Monoclinic Mn3Ag5 from first principles

Mn3Ag5 was built from Mn3Pd5 (Cmmm) by replacing Pd by Ag.

Structure relaxed by PBEsol in a DFT program. Also run on that structure: the hybrid HSE06. Relaxed separately: the machine-learned potential MACE-MPA-0 and r2SCAN.

Computing times, on virtual CPUs of a shared AMD EPYC server
Method | k-points | One run
PBEsol | 8×6×3 | 1.7 min on 2 CPUs
r2SCAN | 8×6×3 | 90 s on 2 CPUs
HSE06 | 8×6×3 | 93 s on 16 CPUs
MACE-MPA-0 | n/a | under 1 s on 1 CPU
PBEsol+DMFT (w2dynamics) | 10×6×6 | not given
One run is the wall time to compute the 16-atom cell from scratch, at fixed geometry with those k-points, plus any analysis of its bands, orbitals and charges, which differs between methods. DMFT's k-points and times are for primitive cells, which can have fewer atoms, and one run covers its bands and all the iterations of its loop.

The relaxed crystal lies within 0.1 Å of the higher symmetry Cmmm. In a test of crystals so near a higher symmetry, about one in twenty had stopped over 1 meV per atom short of its minimum. The formation energy's elemental references include antiferromagnetic fcc Mn. HSE06 tends to make a metal's bands too wide and its moments too large, so a GGA is often nearer to measurement. The density of states is a broadened average over interpolated bands, and can be 20% or more from the value at the Fermi level itself. Bulk Mn3Ag5 was computed with one antiparallel order, which can lower its symmetry. At its relaxed geometry under PBEsol, the parallel order ends about 130 meV per magnetic atom higher, and no other order was tried.

Property | PBEsol | HSE06 | MACE-MPA-0 | r2SCAN
Formation energy (eV/atom) | 0.289 | n/a | 0.224 | 0.058
Volume per atom (Å³) | 15.74 | n/a | 17.02 | 16.79
Bulk modulus (GPa) | 111 | n/a | 88 | n/a
Density of states within 0.4 eV of E_F (states/eV per atom) | 0.74 | 0.29 | n/a | 0.44
Shear modulus (GPa) | 36 | n/a | 29 | n/a
Debye temperature from elasticity (K) | 263 | n/a | 238 | n/a

It has no band gap in PBEsol. It has none in HSE06 either. Dynamical mean-field theory (PBEsol+DMFT in w2dynamics; U = 6 eV and J = 0.76 eV on Mn d) describes the paramagnet at 600 K. Such results depend on U and J. The paramagnet is a metal whose carriers scatter strongly off the large moments of Mn, so no mass enhancement is given. It has unscreened d moments of up to 3.8 μB.

At 0 K, MACE-MPA-0 finds no imaginary vibration in a supercell of 64 atoms. In PBEsol it is unstable against its elements.

The crystal is monoclinic, P2/m (No. 10), with a = 5.685 Å, b = 3.882 Å, c = 5.708 Å, β = 90.2°. Its sites are Mn 1a (0, 0, 0), 2n (0.239, 1/2, 0.761); Ag 1g (1/2, 0, 1/2), 1d (1/2, 0, 0), 1c (0, 0, 1/2), 2n (0.246, 1/2, 0.247).